Relaxed structures: MnFe7

Shear strain was applied to MnFe7 between [100] and [001]. The strain is the decrease of the right angle between them, in hundredths of a radian. Indices refer to the conventional cell of the ordered crystal (I4/mmm). On the cubic axes of the simpler crystal in which Mn and Fe aren't told apart, [001] is of the type <100> and [100] is of the type <110>. Only the atoms relaxed in the strained cells.

MnFe7 (I4/mmm), +1.8% shear strain between [100] and [001], spin-polarized, relaxed in PBEsol (VASP):
{"group": "C2/m", "cell": {"a": 11.727, "b": 3.941, "c": 3.941, "beta": 108.6}, "sites": [["Fe", "2d", 0, 0.5, 0.5], ["Fe", "4i", 0.1238, 0, 0.6237], ["Fe", "4i", 0.1238, 0.5, 0.1236], ["Fe", "4i", 0.2496, 0, 0.2496], ["Mn", "2a", 0, 0, 0]]}

MnFe7 (I4/mmm), +3.6% shear strain between [100] and [001], spin-polarized, relaxed in PBEsol (VASP):
{"group": "C2/m", "cell": {"a": 11.661, "b": 3.941, "c": 3.942, "beta": 107.68}, "sites": [["Fe", "2d", 0, 0.5, 0.5], ["Fe", "4i", 0.1238, 0, 0.6236], ["Fe", "4i", 0.1238, 0.5, 0.1234], ["Fe", "4i", 0.2495, 0, 0.2496], ["Mn", "2a", 0, 0, 0]]}

MnFe7 (I4/mmm), +5.4% shear strain between [100] and [001], spin-polarized, relaxed in PBEsol (VASP):
{"group": "C2/m", "cell": {"a": 11.596, "b": 3.941, "c": 3.942, "beta": 106.75}, "sites": [["Fe", "2d", 0, 0.5, 0.5], ["Fe", "4i", 0.1238, 0, 0.6236], ["Fe", "4i", 0.1238, 0.5, 0.1232], ["Fe", "4i", 0.2495, 0, 0.2496], ["Mn", "2a", 0, 0, 0]]}
